Relaxed structures: MnFe2Co2

Films of MnFe2Co2 with (001) faces were cut to different thicknesses. Each has the bulk's composition, and bare surfaces. Indices refer to the conventional cell of the ordered crystal (Immm). The in-plane lattice was held at the bulk's, and all atoms relaxed.

The (001) surface of MnFe2Co2 (Immm), 6.1 Å film, spin-polarized, relaxed in PBEsol (VASP) (doubtful):
5
Lattice="3.4699 0 0 0 2.442 0 0 0 17.9425" pbc="T T F"
Co 1.735 1.221 6.604
Fe 0 0 7.71
Mn 1.735 1.221 8.971
Fe 0 0 10.232
Co 1.735 1.221 11.339

The (001) surface of MnFe2Co2 (Immm), 12.3 Å film, spin-polarized, relaxed in PBEsol (VASP) (doubtful):
10
Lattice="3.4699 0 0 0 2.442 0 0 0 24.0811" pbc="T T F"
Co 1.735 1.221 6.588
Fe 0 0 7.703
Mn 1.735 1.221 8.96
Fe 0 0 10.206
Co 1.735 1.221 11.44
Co 0 0 12.641
Fe 1.735 1.221 13.876
Mn 0 0 15.122
Fe 1.735 1.221 16.378
Co 0 0 17.493

The (001) surface of MnFe2Co2 (Immm), 18.4 Å film, spin-polarized, relaxed in PBEsol (VASP) (doubtful):
15
Lattice="3.4699 0 0 0 2.442 0 0 0 30.2196" pbc="T T F"
Co 1.735 1.221 6.584
Fe 0 0 7.699
Mn 1.735 1.221 8.954
Fe 0 0 10.202
Co 1.735 1.221 11.436
Co 0 0 12.634
Fe 1.735 1.221 13.87
Mn 0 0 15.11
Fe 1.735 1.221 16.349
Co 0 0 17.586
Co 1.735 1.221 18.784
Fe 0 0 20.017
Mn 1.735 1.221 21.265
Fe 0 0 22.521
Co 1.735 1.221 23.636
